Crystal record: TlBiOSe (C2/m)

TlBiOSe was built from TlBiSSe (C2/m; itself made from TlBiSe2 by substitution) by replacing S by O.

How was it computed?
VASP relaxed the cell in PBE, with PBE PAW potentials (O, Se, Tl_d, Bi_d), a 520 eV cutoff, Gaussian smearing of 0.02 eV. That geometry also served for r2SCAN (GPAW) and LDA (Quantum ESPRESSO). A copy was also relaxed with the machine-learned potential MACE-MPA-0.

Computing times, on virtual CPUs of a shared server
Method | k-points | One run
PBE (VASP) | 6×6×4 | not given
LDA (Quantum ESPRESSO) | 6×6×4 | 6.2 min on 8 CPUs
r2SCAN (GPAW) | 6×6×4 | not given
MACE-MPA-0 | n/a | under 1 s on 1 CPU
One run is the wall time to compute the 8-atom cell from scratch, at fixed geometry with those k-points, plus any analysis of its bands, orbitals and charges, which differs between methods.

A machine-learned potential finds that this structure, once disturbed, distorts and gains at least 44 meV per atom. Spin-orbit coupling is left out of the properties listed below, though the crystal holds Bi and Tl.

Where are the atoms?
Monoclinic, C2/m (No. 12), with a = 15.161 Å, b = 3.850 Å, c = 6.707 Å, β = 92.4°
O 4i (0.0657, 0, 0.329)
Se 4i (0.3688, 0, 0.149)
Tl 4i (0.7069, 0, 0.285)
Bi 2a (0, 0, 0), 2d (0, 1/2, 1/2)

Tl has 2 O at 2.90 and 3 Se at 3.08 to 3.28 Å.

What is known of its stability?
At 0 K, MACE-MPA-0 finds it unstable against strain.

What does the calculation predict?
Property | PBE | MACE-MPA-0 | r2SCAN | LDA
Band gap (eV) | 0.44 | n/a | 0.64 | 0.33
Formation energy (eV/atom) | −0.628 | −0.700 | n/a | n/a
Volume per atom (Å³) | 24.44 | 24.75 | n/a | n/a

In PBE the gap is indirect; the valence edge is mainly Se p; the conduction edge is mainly Bi p and Tl p.